Ba3SrCa4Sb4 (Amm2)

This crystal was derived from SrCaSb (I4/mmm) by replacing 75% of the Sr by Ba in an ordered pattern.

The DFT code relaxed the cell in r2SCAN, with the DFT code's soft PAW datasets, plane waves to 500 eV, Gaussian smearing of 0.02 eV. A copy was also relaxed with PBEsol and the machine-learned potential PET-OMat-S.

Computing times, on virtual CPUs of a shared AMD EPYC server
Method | k-points | One run
r2SCAN | 4×4×4 | 2 min on 1 CPU
PBEsol | 4×4×4 | 1.7 min on 1 CPU
HSE06 | 3×3×3 | 1.9 min on 2 CPUs
PET-OMat-S | n/a | under 1 s on 1 CPU
One run is the wall time to compute the 12-atom cell from scratch, at fixed geometry with those k-points, plus any analysis of its bands, orbitals and charges, which differs between methods. Semilocal runs correct the energies, forces and stresses of HSE06 for a coarse k-mesh, and a single run's time leaves them out.

Orthorhombic, Amm2 (No. 38), with a = 7.050 Å, b = 7.051 Å, c = 17.914 Å
Ca 8f (0.250, 0.250, 0.4993)
Ba 2a (0, 0, 0.1741), 2b (1/2, 0, 0.6748), 2a (0, 0, 0.8252)
Sr 2b (1/2, 0, 0.3293)
Sb 2a (0, 0, 0.3732), 2b (1/2, 0, 0.8741), 2b (1/2, 0, 0.1285), 2a (0, 0, 0.6235)

Property | r2SCAN | PBEsol | PET-OMat-S
Formation energy (eV/atom) | −1.139 | −0.970 | −0.919
Volume per atom (Å³) | 37.11 | 35.44 | 37.50
Bulk modulus (GPa) | n/a | 33 | 29
Shear modulus (GPa) | n/a | 22 | 20
Debye temperature from elasticity (K) | n/a | 222 | 212

It has no band gap in r2SCAN.

At 0 K, r2SCAN finds no imaginary vibration at the zone centre. Its r2SCAN energy of mixing from SrCaSb and BaCaSb in the I4/mmm structure is +5 meV/atom.